Relaxed structures: CsCdTlCl6

One point defect at a time was put into CsCdTlCl6: Cl vacancy; Kr interstitial. The perfect cell has 27 atoms. Its lattice was held, and the atoms relaxed.

CsCdTlCl6 (P312), relaxed in r2SCAN+rVV10 (our DFT code):
{"group": "P312", "cell": {"a": 6.746, "c": 7.722}, "sites": [["Cd", "1d", "1/3", "2/3", 0.5], ["Cl", "6l", 0.3709, 0.0026, 0.6955], ["Cs", "1a", 0, 0, 0], ["Tl", "1f", "2/3", "1/3", 0.5]]}

CsCdTlCl6 (P312), relaxed in LDA (CP2K):
{"group": "P312", "cell": {"a": 6.719, "c": 7.428}, "sites": [["Cd", "1d", "1/3", "2/3", 0.5], ["Cl", "6l", 0.3774, 0.0017, 0.7043], ["Cs", "1a", 0, 0, 0], ["Tl", "1f", "2/3", "1/3", 0.5]]}

A neutral Cl vacancy in CsCdTlCl6 (P312), 27-atom cell, spin-polarized, relaxed in HSE06 (our DFT code):
26
Lattice="-3.4288 5.9389 7.7974 -3.4288 -5.9389 7.7974 6.8576 0 7.7974" pbc="T T T"
Cl -2.246 -3.758 5.283
Cl 4.384 0.012 5.31
Cl -2.157 3.408 5.443
Cs 0.066 0.012 7.863
Cl -1.378 -2.503 9.874
Cl 2.19 -3.581 10.048
Cl -4.243 0.127 10.045
Cl 2.765 0.133 10.24
Cl -1.185 2.232 10.242
Cl 2.193 3.613 10.439
Cd -0.001 -3.936 11.56
Tl 3.44 -1.986 11.643
Cd -3.442 2.024 11.624
Tl -0.041 4.015 11.731
Tl -3.296 -1.848 11.759
Cd 3.08 1.826 12.16
Cl 1.246 -2.091 13.008
Cl -2.24 3.953 13.051
Cl -1.945 -3.727 13.263
Cl -2.638 0.221 13.337
Cl 4.229 -0.165 13.354
Cl 0.955 2.26 13.46
Cs -6.675 -0.124 15.46
Cs -0.14 -0.201 15.704
Cl -4.104 -0.079 17.829
Cl 2.167 3.878 17.996

A neutral Cl vacancy in CsCdTlCl6 (P312), 27-atom cell, spin-polarized, relaxed in PBEsol (our DFT code):
26
Lattice="-3.3869 5.8663 7.6769 -3.3869 -5.8663 7.6769 6.7738 0 7.6769" pbc="T T T"
Cl 1.147 -1.946 5.216
Cl 4.373 0.039 5.227
Cl -2.211 -3.719 5.271
Cl -2.128 3.378 5.338
Cs 0.054 0.037 7.745
Cl -1.332 -2.459 9.683
Cl 2.164 -3.574 9.873
Cl -4.213 0.148 9.892
Cl 2.73 0.133 10.036
Cl -1.198 2.178 10.077
Cl 2.175 3.556 10.22
Cd 0.005 -3.891 11.365
Tl 3.396 -1.967 11.473
Cd -3.404 2 11.491
Tl -0.048 3.971 11.548
Tl -3.233 -1.818 11.57
Cd 3.038 1.805 11.938
Cl 1.189 -2.051 12.821
Cl -1.925 -3.734 13.056
Cl 4.17 -0.136 13.178
Cl -2.603 0.231 13.196
Cl 0.949 2.228 13.274
Cs -6.597 -0.168 15.211
Cs -0.114 -0.196 15.46
Cl -4.069 -0.064 17.515
Cl 2.167 3.821 17.713

A neutral Cl vacancy in CsCdTlCl6 (P312), 27-atom cell, spin-polarized, relaxed in r2SCAN (our DFT code):
26
Lattice="-3.4026 5.8934 7.8423 -3.4026 -5.8934 7.8423 6.8052 0 7.8423" pbc="T T T"
Cl -2.245 -3.779 5.255
Cl 1.14 -1.969 5.285
Cl 4.368 0.056 5.365
Cl -2.161 3.423 5.621
Cs 0.079 -0.002 7.924
Cl -1.413 -2.515 9.901
Cl 2.152 -3.554 10.061
Cl -4.237 0.124 10.057
Cl 2.761 0.182 10.297
Cl -1.118 2.162 10.34
Cl 2.268 3.632 10.584
Cd -0.009 -3.896 11.61
Tl 3.426 -1.964 11.664
Cd -3.402 1.989 11.664
Tl -3.372 -1.883 11.792
Tl -0.022 3.98 11.846
Cd 3.088 1.825 12.285
Cl 1.211 -2.023 13.034
Cl -1.963 -3.727 13.309
Cl 4.275 -0.168 13.402
Cl -2.614 0.174 13.357
Cl 0.944 2.214 13.582
Cs -6.636 0.019 15.62
Cs -0.205 -0.249 15.776
Cl -4.047 -0.099 17.936
Cl 2.192 3.839 18.056

A neutral Cl vacancy in CsCdTlCl6 (P312), 27-atom cell, spin-polarized, relaxed in r2SCAN+rVV10 (our DFT code):
26
Lattice="-3.3729 5.8421 7.7218 -3.3729 -5.8421 7.7218 6.7458 0 7.7218" pbc="T T T"
Cl 1.087 -1.921 5.058
Cl 4.273 0.099 5.346
Cl -2.127 3.412 5.887
Cs -3.234 -5.506 7.8
Cs 0.202 -0.231 7.896
Cl 2.005 -3.333 9.728
Cl -1.621 -2.644 9.704
Cl -4.174 0.056 9.765
Cl -0.972 2.108 10.119
Cl 2.839 0.311 10.2
Cl 2.453 3.68 10.642
Cd -3.337 1.96 11.303
Cd -0.063 -3.856 11.408
Tl 3.401 -1.923 11.41
Tl -3.519 -1.902 11.667
Tl 0.046 3.926 11.675
Cd 3.134 1.813 12.342
Cl 1.173 -1.971 12.789
Cl -2.009 -3.694 13.125
Cl -2.583 0.189 13.054
Cl 4.317 -0.254 13.265
Cl 0.893 2.167 13.465
Cs -0.356 -0.301 15.57
Cl -3.83 -0.141 17.561
Cl 2.16 3.782 17.608
Cl 1.093 1.985 20.412

A neutral Cl vacancy in CsCdTlCl6 (P312), 27-atom cell, spin-polarized, relaxed in LDA (CP2K):
26
Lattice="-3.3595 5.8188 7.4277 -3.3595 -5.8188 7.4277 6.719 0 7.4277" pbc="T T T"
Cl 1.066 -1.805 4.781
Cl 4.288 0.102 5.127
Cl -2.065 3.352 5.694
Cs -3.175 -5.586 7.508
Cs 0.181 -0.319 7.655
Cl 1.917 -3.231 9.273
Cl -1.685 -2.73 9.275
Cl -4.071 0.036 9.372
Cl -1.011 2.143 9.623
Cl 2.814 0.308 9.807
Cl 2.456 3.607 10.177
Cd -3.327 1.989 10.859
Cd -0.076 -3.862 10.952
Tl 3.343 -1.92 11.003
Tl 0.06 3.922 11.164
Tl -3.409 -1.849 11.302
Cd 3.116 1.793 11.927
Cl 1.128 -2.002 12.368
Cl -1.978 -3.727 12.688
Cl -2.591 0.303 12.682
Cl 4.214 -0.283 12.89
Cl 0.87 2.205 12.987
Cs -0.294 -0.191 15.048
Cl -3.68 -0.126 16.737
Cl 2.061 3.707 16.85
Cl 1.095 1.983 19.674

A neutral Kr interstitial in CsCdTlCl6 (P312), 27-atom cell, relaxed in HSE06 (our DFT code):
28
Lattice="-3.4288 5.9389 7.7974 -3.4288 -5.9389 7.7974 6.8576 0 7.7974" pbc="T T T"
Cl -2.233 -3.739 5.297
Cl -2.174 3.815 5.46
Cl 4.214 -0.013 5.601
Cs -3.458 -5.871 7.882
Kr -0.07 -3.883 7.882
Cs -0.042 0.044 7.882
Cl -4.302 -0.016 10.16
Cl -1.279 2.349 10.163
Cl 2.497 0.029 10.304
Cl 2.083 3.818 10.305
Cl 2.126 -3.714 10.442
Cl -0.983 -5.871 10.452
Cl -1.277 -2.082 10.467
Cd -3.474 2.04 11.58
Tl -3.475 -1.918 11.784
Tl 3.383 -1.917 11.778
Cd 3.386 2.04 11.781
Tl -0.043 4.02 11.781
Cd -0.044 -3.897 11.982
Cl -2.547 0.069 13.119
Cl -2.234 3.84 13.109
Cl 4.275 0.021 13.254
Cl 1.195 2.28 13.256
Cl -2.239 -3.589 13.402
Cl 1.323 -2.152 13.401
Cs -0.067 0.074 15.679
Cl 2.019 3.787 17.957
Cl 2.15 -3.659 18.105

A neutral Kr interstitial in CsCdTlCl6 (P312), 27-atom cell, relaxed in PBEsol (our DFT code):
28
Lattice="-3.3869 5.8663 7.6769 -3.3869 -5.8663 7.6769 6.7738 0 7.6769" pbc="T T T"
Cl -2.219 -3.759 5.195
Cl -2.172 3.765 5.413
Cl 4.173 -0.005 5.546
Cs -3.401 -5.785 7.76
Kr -0.133 -3.799 7.76
Cs -0.047 0.025 7.76
Cl -4.241 -0.014 9.968
Cl -1.266 2.308 9.974
Cl 2.458 0.051 10.107
Cl 2.091 3.782 10.127
Cl 2.076 -3.691 10.236
Cl -0.996 -5.773 10.275
Cl -1.21 -2.012 10.326
Cd -3.431 2.013 11.397
Tl -3.43 -1.893 11.619
Tl 3.342 -1.897 11.578
Cd 3.35 2.012 11.599
Tl -0.039 3.969 11.599
Cd -0.041 -3.849 11.801
Cl -2.242 3.802 12.922
Cl -2.509 0.101 12.962
Cl 4.251 0.028 13.062
Cl 1.188 2.217 13.071
Cl -2.197 -3.555 13.241
Cl 1.309 -2.134 13.229
Cs -0.081 0.082 15.437
Cl 2.01 3.733 17.633
Cl 2.131 -3.643 17.812

A neutral Kr interstitial in CsCdTlCl6 (P312), 27-atom cell, relaxed in r2SCAN (our DFT code):
28
Lattice="-3.4026 5.8934 7.8423 -3.4026 -5.8934 7.8423 6.8052 0 7.8423" pbc="T T T"
Cl -2.222 -3.752 5.33
Cl -2.185 3.814 5.485
Cl 4.204 -0.006 5.632
Cs -3.413 -5.816 7.927
Kr -0.069 -3.854 7.927
Cs -0.041 0.024 7.928
Cl -4.288 -0.008 10.216
Cl -1.265 2.309 10.223
Cl 2.441 0.038 10.37
Cl 2.094 3.814 10.367
Cl -1.015 -5.81 10.511
Cl 2.115 -3.726 10.501
Cl -1.234 -2.04 10.525
Cd -3.448 2.025 11.66
Tl -3.447 -1.903 11.848
Tl 3.358 -1.903 11.849
Cd 3.359 2.025 11.849
Tl -0.045 3.99 11.849
Cd -0.044 -3.866 12.037
Cl -2.49 0.084 13.196
Cl -2.25 3.837 13.186
Cl 4.28 0.033 13.327
Cl 1.177 2.226 13.33
Cl -2.227 -3.584 13.476
Cl 1.296 -2.123 13.482
Cs -0.086 0.085 15.77
Cl 2.021 3.774 18.063
Cl 2.142 -3.67 18.212

A neutral Kr interstitial in CsCdTlCl6 (P312), 27-atom cell, relaxed in r2SCAN+rVV10 (our DFT code):
28
Lattice="-3.3729 5.8421 7.7218 -3.3729 -5.8421 7.7218 6.7458 0 7.7218" pbc="T T T"
Cl -2.186 -3.742 5.246
Cl -2.177 3.809 5.41
Cl 4.142 -0.026 5.622
Cs -3.353 -5.746 7.806
Kr -0.039 -3.837 7.806
Cs -0.043 -0.012 7.806
Cl -4.235 -0.025 9.99
Cl -1.249 2.321 9.989
Cl 2.389 0.033 10.201
Cl 2.085 3.808 10.198
Cl -1.039 -5.733 10.369
Cl 2.099 -3.745 10.372
Cl -1.195 -2.025 10.365
Cd -3.419 2.009 11.422
Tl -3.413 -1.883 11.664
Tl 3.328 -1.892 11.669
Cd 3.327 2.009 11.666
Tl -0.051 3.959 11.666
Cd -0.046 -3.833 11.911
Cl -2.422 0.108 12.961
Cl -2.269 3.819 12.964
Cl 4.265 0.035 13.136
Cl 1.148 2.185 13.135
Cl -2.217 -3.522 13.341
Cl 1.307 -2.109 13.343
Cs -0.11 0.099 15.527
Cl 1.972 3.733 17.714
Cl 2.133 -3.658 17.919
